Crystal record: Ca2CoNi2 (C2/m)

This crystal was built from Ca2MnIr2 (Immm) by replacing Ir by Ni, then replacing Mn by Co.

Method
We optimised the atoms and lattice with plane-wave PBEsol, keeping the symmetry. For comparison we relaxed it with the hybrid HSE06 and the machine-learned potential PET-OMat-S.

Computing times, on virtual CPUs of a shared AMD EPYC server
Method | k-points | One run
PBEsol | 6×6×5 | 1.9 min on 1 CPU
r2SCAN | 6×6×5 | 67 s on 2 CPUs
HSE06 | 6×6×5 | 3.1 min on 12 CPUs
PET-OMat-S | n/a | under 1 s on 1 CPU
PBEsol+DMFT (w2dynamics) | 10×10×10 | not given
One run is the wall time to compute the 10-atom cell from scratch, at fixed geometry with those k-points, plus any analysis of its bands, orbitals and charges, which differs between methods. DMFT's k-points and times are for primitive cells, which can have fewer atoms, and one run covers its bands and all the iterations of its loop.

To within 0.02 Å, the relaxed crystal has the higher symmetry Immm. In a test of crystals so near a higher symmetry, about one in twenty had stopped over 1 meV per atom short of its minimum. HSE06 tends to make a metal's bands too wide and its moments too large, so a GGA is often nearer to measurement. The density of states is a broadened average over interpolated bands, and can be 20% or more from the value at the Fermi level itself. Bulk Ca2CoNi2 was computed with one antiparallel order, which can lower its symmetry. At its relaxed geometry under PBEsol, the parallel order ends about 25 meV per magnetic atom lower, so the moment, gap and stability given are not the ground state's.

Structure
The crystal is monoclinic (C2/m). Its 10-atom cell in extended XYZ format, in Å:
10
Lattice="-2.022 2.4437 4.3831 2.022 -2.4437 4.3831 4.0429 4.8863 0" pbc="T T T"
Ca 0 0 2.665
Ca 0 0 6.102
Ca 2.021 2.443 7.048
Ca 2.021 2.443 1.719
Co 0 2.443 4.383
Co 4.043 2.443 4.383
Ni 2.024 -1.238 4.383
Ni 2.02 1.237 4.383
Ni 2.023 3.649 4.383
Ni 2.019 6.124 4.383

Properties
Method | Formation energy (eV/atom) | Volume per atom (Å³) | Bulk modulus (GPa) | Density of states within 0.4 eV of E_F (states/eV per atom)
PBEsol | −0.013 | 17.32 | 75 | 1.06
HSE06 | −0.084 | 18.96 | n/a | 0.39
PET-OMat-S | −0.053 | 18.26 | 63 | n/a

It has no band gap in PBEsol, and the states at the Fermi level are mainly Co d and Ni d. It has none in HSE06 either. The hybrid HSE12s in a DFT program has no result, as its electronic state failed the program's own checks. Dynamical mean-field theory (PBEsol+DMFT in w2dynamics; U = 7.3 eV and J = 0.88 eV on Co d; U = 8.5 eV and J = 0.93 eV on Ni d) describes the paramagnet at 600 K. Such results depend on U and J. The paramagnet is a Fermi liquid. It has a mass enhancement of 2.3 and unscreened d moments of up to 0.8 μB.

Stability
At 0 K, PBEsol finds no imaginary vibration at the zone centre.